Relaxed structures: DyAgTe2

Films of DyAgTe2 with (100) faces were cut to different thicknesses. Each has the bulk's composition, and bare surfaces. The in-plane lattice was held at the bulk's, and all atoms relaxed.

DyAgTe2 (P-421m), spin-polarized, relaxed in PBEsol (doubtful):
{"group": "P-42_1m", "cell": {"a": 6.95, "c": 4.704}, "sites": [["Ag", "2a", 0, 0, 0], ["Dy", "2c", 0, 0.5, 0.8056], ["Te", "4e", 0.2012, 0.7012, 0.2912]]}

DyAgTe2 (P-421m), spin-polarized, relaxed in r2SCAN:
{"group": "P-42_1m", "cell": {"a": 7.231, "c": 4.624}, "sites": [["Ag", "2a", 0, 0, 0], ["Dy", "2c", 0, 0.5, 0.7845], ["Te", "4e", 0.2042, 0.7042, 0.275]]}

The (100) surface of DyAgTe2 (P-421m), 3.5 Å film, spin-polarized, relaxed in PBEsol:
4
Lattice="6.9503 0 0 0 4.7034 0 0 0 15.7977" pbc="T T F"
Te 4.798 3.659 6.443
Dy 3.475 1.308 7.899
Ag 0 3.659 7.899
Te 2.153 3.659 9.355

The (100) surface of DyAgTe2 (P-421m), 3.5 Å film, spin-polarized, relaxed in r2SCAN:
4
Lattice="7.2293 0 0 0 4.6242 0 0 0 15.7977" pbc="T T F"
Te 5.028 3.598 6.459
Dy 3.615 1.286 7.899
Ag 0 3.598 7.899
Te 2.201 3.598 9.338
